Relaxed structures: Hf3ZrN2

In Hf3ZrN2, every Zr atom was replaced by Ti, Nb or Mo. Each began in the structure of Hf3ZrN2, and the atoms and the lattice relaxed within its symmetry.

Hf3MoN2 (Amm2), unstable to distortion according to a learned potential, relaxed in PBEsol (VASP):
{"group": "Amm2", "cell": {"a": 3.184, "b": 7.444, "c": 7.171}, "sites": [["Hf", "2b", 0.5, 0, 0.795], ["Hf", "4d", 0, 0.2086, 0.4981], ["Mo", "2b", 0.5, 0, 0.2064], ["N", "2a", 0, 0, 0.0064], ["N", "2b", 0.5, 0, 0.496]]}

Hf3MoN2 (Amm2), held on the lattice of Hf3ZrN2, relaxed in PBEsol (VASP):
{"group": "Amm2", "cell": {"a": 3.235, "b": 7.472, "c": 7.544}, "sites": [["Hf", "2b", 0.5, 0, 0.7944], ["Hf", "4d", 0, 0.207, 0.4991], ["Mo", "2b", 0.5, 0, 0.2066], ["N", "2a", 0, 0, 0.0053], ["N", "2b", 0.5, 0, 0.4954]]}
